Relaxed structures: Ta3TiC4

One point defect at a time was put into Ta3TiC4: Ta vacancy (site 1 of 2); Ti-on-Ta antisite (site 1 of 2). The perfect cell has 32 atoms. Its lattice was held, and the atoms relaxed.

A neutral Ta vacancy (site 1 of 2) in Ta3TiC4 (Pmmm), 32-atom cell, relaxed in PBE (GPAW):
{"group": "Fmmm", "cell": {"a": 8.905, "b": 12.568, "c": 12.574}, "sites": [["C", "8d", 0.25, 0, 0.25], ["C", "8e", 0.25, 0.25, 0], ["C", "8f", 0.25, 0.25, 0.25], ["C", "8g", 0.2473, 0, 0.5], ["C", "16m", 0, 0.1256, 0.3754], ["C", "16m", 0, 0.1295, 0.1284], ["Ta", "4b", 0, 0, 0.5], ["Ta", "8i", 0, 0, 0.2459], ["Ta", "32p", 0.2456, 0.1251, 0.1233], ["Ti", "8c", 0, 0.25, 0.25], ["Ti", "8h", 0, 0.2478, 0]]}

A neutral Ti-on-Ta antisite (site 1 of 2) in Ta3TiC4 (Pmmm), 32-atom cell, relaxed in PBE (GPAW):
{"group": "Fmmm", "cell": {"a": 8.905, "b": 12.568, "c": 12.574}, "sites": [["C", "8d", 0.25, 0, 0.25], ["C", "8e", 0.25, 0.25, 0], ["C", "8f", 0.25, 0.25, 0.25], ["C", "8g", 0.2484, 0, 0], ["C", "16m", 0, 0.1257, 0.1243], ["C", "16m", 0, 0.1263, 0.375], ["Ta", "4b", 0, 0, 0.5], ["Ta", "8i", 0, 0, 0.249], ["Ta", "32p", 0.2489, 0.1269, 0.1244], ["Ti", "4a", 0, 0, 0], ["Ti", "8c", 0, 0.25, 0.25], ["Ti", "8h", 0, 0.2493, 0]]}
